Triclinic CsRb3TlBr5 from first principles

CsRb3TlBr5 was derived from Cs4TlBr5 (I4) by replacing 75% of the Cs by Rb in an ordered pattern.

Method
PBEsol: plane-wave DFT (our DFT code), gave the structure
HSE06: hybrid DFT (our DFT code), relaxed for itself
MACE-MPA-0: machine-learned potential, relaxed for itself

Computing times, on virtual CPUs of a shared AMD EPYC server
Method | k-points | One run
PBEsol (our DFT code) | 4×4×4 | 83 s on 1 CPU
r2SCAN (our DFT code) | 4×4×4 | 92 s on 1 CPU
rMGGAC (VASP) | 4×4×4 | not given
HSE12s (our DFT code) | 3×3×3 | 84 s on 2 CPUs
HSE06 (our DFT code) | 3×3×3 | 86 s on 2 CPUs
MACE-MPA-0 | n/a | under 1 s on 1 CPU
One run is the wall time to compute the 10-atom cell from scratch, at fixed geometry with those k-points, plus any analysis of its bands, orbitals and charges, which differs between methods. Semilocal runs correct the energies, forces and stresses of HSE12s (our DFT code) and HSE06 (our DFT code) for a coarse k-mesh, and a single run's time leaves them out.

Spin-orbit coupling is left out of the properties listed below, though the crystal holds Tl. The formation energy's elemental references include the Br2 molecule. The HSE06 k-mesh is coarse, which can put its gap about 0.05 eV off.

Structure
The crystal is triclinic (P1). Its primitive cell in fractional coordinates:
a, b, c = 8.394, 8.405, 8.399 Å; α, β, γ = 99.74°, 99.65°, 131.65°
Br 0.9845 0.9741 0.0056
Br 0.592 0.7837 0.3785
Br 0.2067 0.5973 0.8031
Br 0.3936 0.2074 0.6028
Br 0.7955 0.4095 0.2078
Rb 0.0952 0.2969 0.395
Rb 0.8994 0.7034 0.6049
Rb 0.2998 0.8999 0.2023
Cs 0.701 0.099 0.7995
Tl 0.5049 0.5014 0.0005

Properties
Property | PBEsol | HSE06 | MACE-MPA-0
Band gap (eV) | 3.71 | 4.74 | n/a
Formation energy (eV/atom) | −1.670 | −1.745 | −1.718
Volume per atom (Å³) | 40.36 | 43.13 | 43.55
Bulk modulus (GPa) | 14 | 12 | 12
Long-wavelength refractive index | 1.73 | n/a | n/a
Shear modulus (GPa) | 6 | 6 | 6

In PBEsol the gap is nearly direct; the valence edge is mainly Br p and Tl s; the conduction edge is mainly Tl p.

Stability
At 0 K, PBEsol finds a vibration that is very soft or unstable, though the hybrid HSE12s in our DFT code finds no imaginary vibration at the zone centre. Its PBEsol energy of mixing from Cs4TlBr5 and Rb4TlBr5 in the I4 structure is +3 meV/atom.